Computed properties of LaCoPt (Imma)

LaCoPt was built from LaCoNi (Imma) by replacing Ni by Pt.

How was it computed?
Structure relaxed by PBEsol in the program VASP. Also run on that structure: r2SCAN (VASP). Relaxed separately: the machine-learned potential PET-OMat-S.

Computing times, on virtual CPUs of a shared Intel Xeon server
Method | k-points | One run
PBEsol (VASP) | 10×10×10 | not given
r2SCAN (VASP) | 10×10×10 | not given
PET-OMat-S | n/a | under 1 s on 1 CPU
PBEsol+DMFT (w2dynamics) | 10×10×10 | 8.5 min on 8 CPUs
One run is the wall time to compute the 6-atom cell from scratch, at fixed geometry with those k-points, plus any analysis of its bands, orbitals and charges, which differs between methods. DMFT's k-points and times are for primitive cells, which can have fewer atoms, and one run covers its bands and all the iterations of its loop.

The density of states is a broadened average over interpolated bands, and can be 20% or more from the value at the Fermi level itself. Bulk LaCoPt (LaCoPt) was computed with parallel spins. At its relaxed geometry under PBEsol, one antiparallel start ends about 25 meV per magnetic atom higher, and no other order was tried.

Where are the atoms?
The crystal is orthorhombic (Imma). Its primitive cell in POSCAR format:
LaCoPt
1.0
-2.0509 4.0588 3.6468
2.0509 -4.0588 3.6468
2.0509 4.0588 -3.6468
Co Pt La
2 2 2
Direct
0.5615 0.3115 0.25
0.4385 0.6885 0.75
0.8901 0.6401 0.25
0.1099 0.3599 0.75
0 0 0
0.5 0 0.5

What is known of its stability?
At 0 K, PET-OMat-S finds no imaginary vibration in a supercell of 48 atoms.

What does the calculation predict?
Property | Method and value
Formation energy (eV/atom) | PBEsol gives −0.509, PET-OMat-S gives −0.574
Spin moment per atom (μB) | PBEsol gives 0.15, r2SCAN gives 0.43
Volume per atom (Å³) | PBEsol gives 20.24, PET-OMat-S gives 21.23
Bulk modulus (GPa) | PET-OMat-S gives 96
Density of states within 0.4 eV of E_F (states/eV per atom) | PBEsol gives 0.84, r2SCAN gives 0.72

It has no band gap in PBEsol. Dynamical mean-field theory (PBEsol+DMFT in w2dynamics; U = 7.3 eV and J = 0.88 eV on Co d; no 4f states) describes the paramagnet at 600 K. Such results depend on U and J. The paramagnet is a Fermi liquid. It has a mass enhancement of 1.9 and no large unscreened d moment.